Relaxed structures: Ta2TiVC4

A uniaxial stress strained Ta2TiVC4 along [010]. Positive strain is tensile. Indices refer to the conventional cell of the ordered crystal (C2/m). On the hexagonal axes of the simpler crystal in which Ti and V aren't told apart, [010] is of the type <11-20>. The atoms and the rest of the lattice relaxed, so that the only stress is the imposed one.

Ta2TiVC4 (C2/m), -2% uniaxial strain along [010], relaxed in PBEsol (VASP):
{"group": "C2/m", "cell": {"a": 10.175, "b": 3.013, "c": 5.345, "beta": 100.29}, "sites": [["C", "4i", 0.1193, 0.5, 0.3775], ["C", "4i", 0.121, 0, 0.8708], ["Ta", "4i", 0.2492, 0, 0.2505], ["Ti", "2b", 0, 0.5, 0], ["V", "2c", 0, 0, 0.5]]}

Ta2TiVC4 (C2/m), -1% uniaxial strain along [010], relaxed in PBEsol (VASP):
{"group": "C2/m", "cell": {"a": 10.143, "b": 3.044, "c": 5.334, "beta": 100.17}, "sites": [["C", "4i", 0.1195, 0.5, 0.3773], ["C", "4i", 0.1211, 0, 0.8705], ["Ta", "4i", 0.2491, 0, 0.2504], ["Ti", "2b", 0, 0.5, 0], ["V", "2c", 0, 0, 0.5]]}

Ta2TiVC4 (C2/m), +1% uniaxial strain along [010], relaxed in PBEsol (VASP):
{"group": "C2/m", "cell": {"a": 10.084, "b": 3.105, "c": 5.312, "beta": 99.97}, "sites": [["C", "4i", 0.1198, 0.5, 0.3768], ["C", "4i", 0.1212, 0, 0.87], ["Ta", "4i", 0.2489, 0, 0.2504], ["Ti", "2b", 0, 0.5, 0], ["V", "2c", 0, 0, 0.5]]}

Ta2TiVC4 (C2/m), +2% uniaxial strain along [010], relaxed in PBEsol (VASP):
{"group": "C2/m", "cell": {"a": 10.056, "b": 3.136, "c": 5.302, "beta": 99.89}, "sites": [["C", "4i", 0.12, 0.5, 0.3766], ["C", "4i", 0.1213, 0, 0.8697], ["Ta", "4i", 0.2488, 0, 0.2503], ["Ti", "2b", 0, 0.5, 0], ["V", "2c", 0, 0, 0.5]]}

Ta2TiVC4 (C2/m), +2% uniaxial strain along [010], other dimensions held, relaxed in PBEsol (VASP):
{"group": "C2/m", "cell": {"a": 10.113, "b": 3.136, "c": 5.323, "beta": 100.07}, "sites": [["C", "4i", 0.1202, 0.5, 0.3766], ["C", "4i", 0.1215, 0, 0.8698], ["Ta", "4i", 0.2489, 0, 0.2503], ["Ti", "2b", 0, 0.5, 0], ["V", "2c", 0, 0, 0.5]]}
